Relaxed structures: C4N5O3

In C4N5O3 at 4.5 GPa, every O atom was replaced by Se or Te. Each began in the structure of C4N5O3, and the atoms and the lattice relaxed at 4.5 GPa within its symmetry.

C4N5O3 (P-1), at 4.5 GPa, relaxed in vdW-DF3-opt2 (Quantum ESPRESSO):
{"group": "P-1", "cell": {"a": 3.698, "b": 7.432, "c": 9.129, "alpha": 71.38, "beta": 85.04, "gamma": 83.27}, "sites": [["C", "2i", 0.2077, 0.7721, 0.6579], ["C", "2i", 0.3493, 0.6337, 0.7928], ["C", "2i", 0.4055, 0.1455, 0.1524], ["C", "2i", 0.4503, 0.9945, 0.7116], ["N", "2i", 0.0369, 0.4871, 0.6721], ["N", "2i", 0.2079, 0.0643, 0.0828], ["N", "2i", 0.2474, 0.954, 0.6109], ["N", "2i", 0.4404, 0.8378, 0.302], ["N", "2i", 0.4487, 0.3351, 0.1092], ["O", "2i", 0.0205, 0.6799, 0.587], ["O", "2i", 0.2342, 0.8728, 0.1747], ["O", "2i", 0.2401, 0.4636, 0.7977]]}

C4N5O3 (P-1), at 4.5 GPa, relaxed in r2SCAN+D4 (our DFT code):
{"group": "P-1", "cell": {"a": 3.768, "b": 7.416, "c": 9.045, "alpha": 71.66, "beta": 85.06, "gamma": 84.38}, "sites": [["C", "2i", 0.2053, 0.7743, 0.6589], ["C", "2i", 0.3472, 0.6365, 0.7918], ["C", "2i", 0.4081, 0.1438, 0.1531], ["C", "2i", 0.4475, 0.9955, 0.713], ["N", "2i", 0.0387, 0.4909, 0.6713], ["N", "2i", 0.2118, 0.0618, 0.0848], ["N", "2i", 0.2438, 0.9553, 0.6131], ["N", "2i", 0.4432, 0.838, 0.2989], ["N", "2i", 0.4513, 0.3328, 0.1111], ["O", "2i", 0.0201, 0.6809, 0.5895], ["O", "2i", 0.2381, 0.8731, 0.1742], ["O", "2i", 0.2395, 0.4679, 0.7943]]}

C4N5O3 (P-1), at 4.5 GPa, relaxed in LDA (CP2K):
{"group": "P-1", "cell": {"a": 3.695, "b": 7.314, "c": 8.965, "alpha": 71.36, "beta": 84.71, "gamma": 82.91}, "sites": [["C", "2i", 0.2065, 0.774, 0.6581], ["C", "2i", 0.3476, 0.6348, 0.794], ["C", "2i", 0.407, 0.1427, 0.1526], ["C", "2i", 0.4491, 0.9982, 0.7106], ["N", "2i", 0.0351, 0.4881, 0.6745], ["N", "2i", 0.2089, 0.0596, 0.0842], ["N", "2i", 0.2473, 0.9572, 0.61], ["N", "2i", 0.4392, 0.8334, 0.3034], ["N", "2i", 0.4504, 0.3333, 0.1083], ["O", "2i", 0.0196, 0.6797, 0.5888], ["O", "2i", 0.2342, 0.8693, 0.1768], ["O", "2i", 0.236, 0.4644, 0.7991]]}

C4N5Se3 (P-1), at 4.5 GPa, relaxed in vdW-DF3-opt2 (Quantum ESPRESSO):
{"group": "P-1", "cell": {"a": 3.942, "b": 8.268, "c": 9.664, "alpha": 70.96, "beta": 86.68, "gamma": 81.89}, "sites": [["C", "2i", 0.2084, 0.7854, 0.6653], ["C", "2i", 0.3218, 0.663, 0.8022], ["C", "2i", 0.3995, 0.1379, 0.1509], ["C", "2i", 0.4741, 0.9884, 0.7111], ["N", "2i", 0.0509, 0.5089, 0.3227], ["N", "2i", 0.2059, 0.0828, 0.0713], ["N", "2i", 0.2768, 0.9476, 0.6204], ["N", "2i", 0.4409, 0.8529, 0.3191], ["N", "2i", 0.4847, 0.3013, 0.1063], ["Se", "2i", 0.0335, 0.2988, 0.4535], ["Se", "2i", 0.1693, 0.4455, 0.8473], ["Se", "2i", 0.1913, 0.854, 0.1677]]}

C4N5Se3 (P-1), at 4.5 GPa, relaxed in r2SCAN+D4 (our DFT code):
{"group": "P-1", "cell": {"a": 3.985, "b": 8.275, "c": 9.692, "alpha": 71.2, "beta": 86.95, "gamma": 82.69}, "sites": [["C", "2i", 0.2068, 0.7847, 0.666], ["C", "2i", 0.3187, 0.6635, 0.8017], ["C", "2i", 0.4055, 0.1382, 0.1519], ["C", "2i", 0.4702, 0.9867, 0.7114], ["N", "2i", 0.0515, 0.5085, 0.3213], ["N", "2i", 0.2138, 0.0821, 0.0738], ["N", "2i", 0.2758, 0.9453, 0.6215], ["N", "2i", 0.4439, 0.8561, 0.3178], ["N", "2i", 0.4893, 0.3006, 0.1081], ["Se", "2i", 0.0369, 0.3006, 0.4488], ["Se", "2i", 0.1671, 0.4482, 0.8443], ["Se", "2i", 0.197, 0.8575, 0.1693]]}

C4N5Se3 (P-1), at 4.5 GPa, relaxed in LDA (CP2K):
{"group": "P-1", "cell": {"a": 3.938, "b": 8.084, "c": 9.497, "alpha": 70.86, "beta": 87.53, "gamma": 81.19}, "sites": [["C", "2i", 0.2114, 0.7876, 0.6645], ["C", "2i", 0.3275, 0.6627, 0.8028], ["C", "2i", 0.3925, 0.1368, 0.1492], ["C", "2i", 0.4808, 0.9919, 0.7105], ["N", "2i", 0.0439, 0.5076, 0.3249], ["N", "2i", 0.1981, 0.0816, 0.0687], ["N", "2i", 0.2806, 0.9515, 0.6194], ["N", "2i", 0.4301, 0.8486, 0.3211], ["N", "2i", 0.4779, 0.3014, 0.1046], ["Se", "2i", 0.0348, 0.294, 0.4572], ["Se", "2i", 0.1778, 0.4424, 0.8488], ["Se", "2i", 0.1791, 0.8488, 0.1672]]}
